Computed properties of In3Al2NAs4 (R3m)

The starting structure is that of InAs (F-43m), with 2/5 of the In replaced by Al and 1/5 of the As replaced by N in one ordered arrangement.

PBEsol: plane-wave DFT (VASP), gave the structure
PET-OMAD-S: machine-learned potential, relaxed for itself

Computing times, on virtual CPUs of a shared server
Method | k-points | One run
PBEsol (VASP) | 7×7×2 | 5.6 min on 1 CPU
MS2 (VASP) | 7×7×2 | 45 min on 1 CPU
PET-OMAD-S | n/a | under 1 s on 1 CPU
One run is the wall time to compute the 10-atom cell from scratch, at fixed geometry with those k-points, plus any analysis of its bands, orbitals and charges, which differs between methods.

The crystal is trigonal (R3m). Its primitive cell in extended XYZ format, in Å:
10
Lattice="2.0145 3.4893 0 4.029 0 0 -2.0145 -1.1631 -16.6027" pbc="T T T"
N 2.015 1.163 -3.416
Al 0 0 -7.385
Al 2.015 1.163 -10.661
As 0 0 -0.17
As 4.029 2.326 -6.59
As 0 0 -9.854
As 2.015 1.163 -13.109
In 2.015 1.163 -1.261
In 4.029 2.326 -3.94
In 4.029 2.326 -14.175

Al has 4 As at 2.45 to 2.47 Å.

At 0 K, PBEsol finds no imaginary vibration at the zone centre.

Method | Formation energy (eV/atom) | Volume per atom (Å³) | Bulk modulus (GPa) | Highest TO phonon at Γ (cm⁻¹)
PBEsol | −0.134 | 23.34 | 69 | 501
PET-OMAD-S | −0.135 | 23.35 | 66 | 504

It has no band gap in PBEsol.